Relaxed structures: Zn4S2SeTe

In Zn4S2SeTe, every Zn atom was replaced by Cd or Hg. Each began in the structure of Zn4S2SeTe, and the atoms and the lattice relaxed within its symmetry.

Zn4S2SeTe (I-4), relaxed in r2SCAN (our DFT code):
{"group": "I-4", "cell": {"a": 5.643, "c": 11.248}, "sites": [["S", "2a", 0, 0, 0], ["S", "2d", 0, 0.5, 0.75], ["Se", "2b", 0, 0, 0.5], ["Te", "2c", 0, 0.5, 0.25], ["Zn", "8g", 0.2219, 0.2611, 0.8795]]}

Zn4S2SeTe (I-4), relaxed in optB88-vdW (VASP):
{"group": "I-4", "cell": {"a": 5.695, "c": 11.345}, "sites": [["S", "2a", 0, 0, 0], ["S", "2d", 0, 0.5, 0.75], ["Se", "2b", 0, 0, 0.5], ["Te", "2c", 0, 0.5, 0.25], ["Zn", "8g", 0.2219, 0.2607, 0.8793]]}

Zn4S2SeTe (I-4), relaxed in rSCAN (VASP):
{"group": "I-4", "cell": {"a": 5.64, "c": 11.244}, "sites": [["S", "2a", 0, 0, 0], ["S", "2d", 0, 0.5, 0.75], ["Se", "2b", 0, 0, 0.5], ["Te", "2c", 0, 0.5, 0.25], ["Zn", "8g", 0.2219, 0.2611, 0.8795]]}

Zn4S2SeTe (I-4), relaxed in LDA (CP2K):
{"group": "I-4", "cell": {"a": 5.56, "c": 11.081}, "sites": [["S", "2a", 0, 0, 0], ["S", "2d", 0, 0.5, 0.75], ["Se", "2b", 0, 0, 0.5], ["Te", "2c", 0, 0.5, 0.25], ["Zn", "8g", 0.2209, 0.2615, 0.8797]]}

Cd4S2SeTe (I-4), relaxed in r2SCAN (our DFT code):
{"group": "I-4", "cell": {"a": 6.115, "c": 12.177}, "sites": [["Cd", "8g", 0.2246, 0.2606, 0.8795], ["S", "2a", 0, 0, 0], ["S", "2d", 0, 0.5, 0.75], ["Se", "2b", 0, 0, 0.5], ["Te", "2c", 0, 0.5, 0.25]]}

Cd4S2SeTe (I-4), relaxed in optB88-vdW (VASP):
{"group": "I-4", "cell": {"a": 6.157, "c": 12.258}, "sites": [["Cd", "8g", 0.2249, 0.2602, 0.8793], ["S", "2a", 0, 0, 0], ["S", "2d", 0, 0.5, 0.75], ["Se", "2b", 0, 0, 0.5], ["Te", "2c", 0, 0.5, 0.25]]}

Cd4S2SeTe (I-4), relaxed in rSCAN (VASP):
{"group": "I-4", "cell": {"a": 6.119, "c": 12.186}, "sites": [["Cd", "8g", 0.2247, 0.2605, 0.8795], ["S", "2a", 0, 0, 0], ["S", "2d", 0, 0.5, 0.75], ["Se", "2b", 0, 0, 0.5], ["Te", "2c", 0, 0.5, 0.25]]}

Cd4S2SeTe (I-4), relaxed in LDA (CP2K):
{"group": "I-4", "cell": {"a": 6.024, "c": 12.001}, "sites": [["Cd", "8g", 0.2253, 0.2606, 0.8795], ["S", "2a", 0, 0, 0], ["S", "2d", 0, 0.5, 0.75], ["Se", "2b", 0, 0, 0.5], ["Te", "2c", 0, 0.5, 0.25]]}

Hg4S2SeTe (I-4), relaxed in PBEsol (our DFT code):
{"group": "I-4", "cell": {"a": 6.104, "c": 12.152}, "sites": [["Hg", "8g", 0.2257, 0.2591, 0.8789], ["S", "2a", 0, 0, 0], ["S", "2d", 0, 0.5, 0.75], ["Se", "2b", 0, 0, 0.5], ["Te", "2c", 0, 0.5, 0.25]]}

Hg4S2SeTe (I-4), relaxed in optB88-vdW (VASP):
{"group": "I-4", "cell": {"a": 6.224, "c": 12.398}, "sites": [["Hg", "8g", 0.2264, 0.2589, 0.8788], ["S", "2a", 0, 0, 0], ["S", "2d", 0, 0.5, 0.75], ["Se", "2b", 0, 0, 0.5], ["Te", "2c", 0, 0.5, 0.25]]}

Hg4S2SeTe (I-4), relaxed in LDA (CP2K):
{"group": "I-4", "cell": {"a": 6.055, "c": 12.077}, "sites": [["Hg", "8g", 0.225, 0.2599, 0.8792], ["S", "2a", 0, 0, 0], ["S", "2d", 0, 0.5, 0.75], ["Se", "2b", 0, 0, 0.5], ["Te", "2c", 0, 0.5, 0.25]]}
